Cubic MnCo2Pb from first principles

This crystal was modelled from MnCo2Sn (Fm-3m) by replacing Sn by Pb.

Method
VASP relaxed the cell in r2SCAN, with PBE PAW potentials (Mn_pv, Co, Pb_d), a 500 eV cutoff, Gaussian smearing of 0.1 eV. A copy was also relaxed with PBEsol (GPAW) and the machine-learned potential MACE-MPA-0.

Computing times, on virtual CPUs of a shared Intel Xeon server
Method | k-points | One run
r2SCAN (VASP) | 11×11×11 | not given
r2SCAN (GPAW) | 11×11×11 | 3 min on 8 CPUs
PBEsol (GPAW) | 11×11×11 | 68 s on 4 CPUs
r2SCAN+SOC (VASP) | 11×11×11 | not given
OFR2 (VASP) | 11×11×11 | not given
rSCAN (VASP) | 11×11×11 | not given
RPA@PBEsol (VASP) | n/a | not given
MACE-MPA-0 | n/a | under 1 s on 1 CPU
PBEsol+DMFT (w2dynamics) | 18×18×18 | not given
One run is the wall time to compute the 4-atom cell from scratch, at fixed geometry with those k-points, plus any analysis of its bands, orbitals and charges, which differs between methods. The RPA's time for a cell covers about twenty starts of its program, on the primitive cell and several k-meshes, which count as one run. DMFT's k-points and times are for primitive cells, which can have fewer atoms, and one run covers its bands and all the iterations of its loop.

r2SCAN tends to overstate a metal's moments. The formation energy's elemental references include antiferromagnetic fcc Mn. Bulk MnCo2Pb was computed with parallel spins. At its relaxed geometry under PBEsol, one antiparallel start ends about 110 meV per magnetic atom higher, and no other order was tried.

Properties
Formation energy (eV/atom): r2SCAN gives 0.170, PBEsol gives 0.242, MACE-MPA-0 gives 0.250
Spin moment per atom (μB): r2SCAN gives 1.39, PBEsol gives 1.27
Volume per atom (Å³): r2SCAN gives 14.07, PBEsol gives 13.56, MACE-MPA-0 gives 14.50
Bulk modulus (GPa): MACE-MPA-0 gives 155

It has no band gap in r2SCAN, and the states at the Fermi level are mainly Co d. The hybrid HSE06 in the program VASP has no result, as it failed a test of convergence. Dynamical mean-field theory (PBEsol+DMFT in w2dynamics; U = 7.3 eV and J = 0.88 eV on Co d; U = 6 eV and J = 0.76 eV on Mn d) describes the paramagnet at 600 K. Such results depend on U and J. The paramagnet is a metal whose carriers scatter off the localised d electrons of Mn, so no mass enhancement is given. It has unscreened d moments of up to 3.7 μB.

Stability
At 0 K, PBEsol finds no imaginary vibration at the zone centre. In r2SCAN it is unstable against its elements. The RPA's numerical error is about 5 meV per atom in a crystal with a clear gap and 15 in one without (40 in a magnetic metal), or at times three times that, so it doesn't resolve smaller differences. Its formation energies count from magnetic elements whose own energies can be 0.1 to 0.2 eV per atom off. In RPA@PBEsol (VASP), at the r2SCAN geometry and so with some strain energy, this crystal's formation energy from the elements is 0.164 eV/atom.

Structure
The crystal is cubic (Fm-3m). Its primitive cell in JSON:
{"lattice_angstrom": [[0.0, 3.0413, 3.0413], [3.0413, 0.0, 3.0413], [3.0413, 3.0413, 0.0]], "species": ["Mn", "Co", "Co", "Pb"], "fractional": [[0.0, 0.0, 0.0], [0.25, 0.25, 0.25], [0.75, 0.75, 0.75], [0.5, 0.5, 0.5]]}